TaNbVW (F-43m)

TaNbVW was built from TiNbVW (F-43m) by replacing Ti by Ta.

r2SCAN: meta-GGA DFT (our DFT code), gave the structure
HSE06: hybrid DFT (our DFT code), relaxed for itself

Computing times, on virtual CPUs of a shared AMD EPYC server
Method | k-points | One run
r2SCAN (our DFT code) | 11×11×11 | 38 s on 1 CPU
mBEEF (VASP) | 11×11×11 | not given
r2SCAN+D3(BJ) (our DFT code) | 11×11×11 | 18 s on 1 CPU
HSE06 (our DFT code) | 9×9×9 | 47 s on 4 CPUs
One run is the wall time to compute the 4-atom cell from scratch, at fixed geometry with those k-points, plus any analysis of its bands, orbitals and charges, which differs between methods.

The plasma energy is the unscreened one, from the bands' slopes on the Fermi surface, which was sampled on a fine grid of its own, and not on the k-mesh. It is not the plasmon's energy, which is shifted by transitions between bands. Among metals that have been measured, Drude fits to optical data mostly come within 10% of such values for simple and noble metals. They are up to about 40% lower for transition metals and their compounds, and lower still for strongly correlated ones. Spin-orbit coupling can matter with Ta and W: in tests on metals with 5d elements, it lowered the plasma energy by 5% typically and 17% at most. The resistivity is only the part that phonons cause in a perfect, ordered crystal, by the Boltzmann equation with harmonic phonons and no thermal expansion. ABINIT's is scaled to our DFT code's PBEsol plasma energy. In tests, half of 74 compounds measured 1.1 to 2 times r2SCAN's value, or 1.2 to 2.1 times PBEsol's, in part from their defects. A quarter measured more, carbides often several times as much, and a few about a third less than was computed. Spin-orbit coupling is left out, and can matter with Ta or W: in tests with Ta, W, Re, Ir and Pt, leaving it out put the resistivity 4 to 36% low. HSE06 tends to make a metal's bands too wide and its moments too large, so a GGA is often nearer to measurement.

The crystal is cubic (F-43m). Its primitive cell in POSCAR format:
TaNbVW
1.0
0 3.1882 3.1882
3.1882 0 3.1882
3.1882 3.1882 0
Ta V Nb W
1 1 1 1
Direct
0 0 0
0.25 0.25 0.25
0.75 0.75 0.75
0.5 0.5 0.5

Formation energy (eV/atom): r2SCAN gives 0.018, HSE06 gives 0.025
Volume per atom (Å³): r2SCAN gives 16.20, HSE06 gives 16.08
Resistivity from phonons at 300 K (mean over directions), in μΩ cm: r2SCAN gives 14.4
Drude plasma energy (mean over directions), in eV: r2SCAN gives 7.80

It has no band gap in r2SCAN. It has none in HSE06 either.

A sample of this composition has been made, with a cell that fits Im-3m (Tong et al., 2019).

At 0 K, r2SCAN finds no imaginary vibration in a supercell of 256 atoms.